Crystal record: InMnF4 (I4/mcm)

The starting structure is that of TlAlF4 (I4/mcm), with Al replaced by Mn, and Tl replaced by In.

VASP relaxed the atoms and the lattice in PBE+U, with PBE PAW potentials (F, Mn_pv, In_d), a 520 eV cutoff, Gaussian smearing of 0.05 eV, U = 3.9 eV on Mn d and 4×4×4 k-points along the computed cell's own vectors. r2SCAN was run once at that geometry, with no U, from the same starting spins. The spins are collinear and spin–orbit coupling is left out, so no moment has an orbital part. An atom's moment is the part within a sphere round it, so the atoms' moments needn't add up to the cell's. In a test, such moments on V to Ni lay typically 0.2 to 0.4 μB from measured ordered moments. In a test, a search of spin orders like the one below ended with antiparallel spins for three in four known antiferromagnets, and with parallel ones for seven in eight ferromagnets.

Computing times, on virtual CPUs of a shared Intel Xeon server
Method | k-points | Work | Runs | Total CPU time
PBE+U (VASP) | 4×4×4 | 1 cell of 12 atoms, relaxed | 6 | 2.2 h
r2SCAN (VASP) | 4×4×4 | 1 cell of 12 atoms, fixed geometry | 1 | 24 min
A total includes any relaxation, mostly from another method's geometry, and further runs for band edges, spin states, other properties or references, whose cells and meshes can differ.

A machine-learned potential finds that the relaxed structure, once disturbed, distorts and gains about 46 meV per atom or more. In a metal, r2SCAN tends to overstate moments. The PBE+U formation energy is against the pure elements, each relaxed by the same method but with no U on Mn. It includes the fitted corrections of Wang et al. (2021) that the Materials Project uses: −0.462 eV for each F and −1.668 eV for each Mn. In a test on known compounds, such values lay typically 0.05 eV per atom from measured enthalpies, and over 0.18 in one case of ten. It doesn't show whether the crystal is stable against other compounds.

The crystal is tetragonal (I4/mcm). Its 12-atom cell in extended XYZ format, in Å:
12
Lattice="0 -5.5272 0 -5.5272 0 0 2.7636 -2.7636 -6.3596" pbc="T T T"
F -2.764 -2.764 -4.498
F -4.49 -3.801 0
F -2.764 -2.764 -1.862
F 0 -5.527 -1.862
F -3.801 -1.037 0
F -1.037 -1.726 0
F -1.726 -4.49 0
F 0 -5.527 -4.498
Mn 0 0 0
Mn -2.764 -2.764 0
In 0 -2.764 -3.18
In -2.764 -5.527 -3.18

Spin moments in μB, in the same order of atoms:
PBE+U: −0.02 0.04 −0.02 −0.02 0.04 0.04 0.04 −0.02 3.86 3.86 0.00 0.00
r2SCAN: 0.00 0.04 0.00 0.00 0.04 0.04 0.04 0.00 3.80 3.80 0.00 0.00

Property | Method and value
Net spin moment of the 12-atom cell | PBE+U gives 8.00 μB, r2SCAN gives 7.99 μB
Formation energy | PBE+U gives −2.491 eV/atom
Volume | PBE+U gives 16.19 Å³ per atom

In PBE+U the state given has parallel spins, and no gap or one of under 0.1 eV. Its spins started with sizes of 5 μB on Mn. The crystal was first relaxed from a start with parallel spins, and two other patterns of signs were then tried at that geometry. The first state is the one given. The nearest other had antiparallel spins that cancel, and lay within 1 meV per atom of Mn of it, above or below. So small a difference leaves the true order open. The relaxation kept the symmetry of the atoms and their starting spins. Any distortions of under 0.02 Å were then averaged out.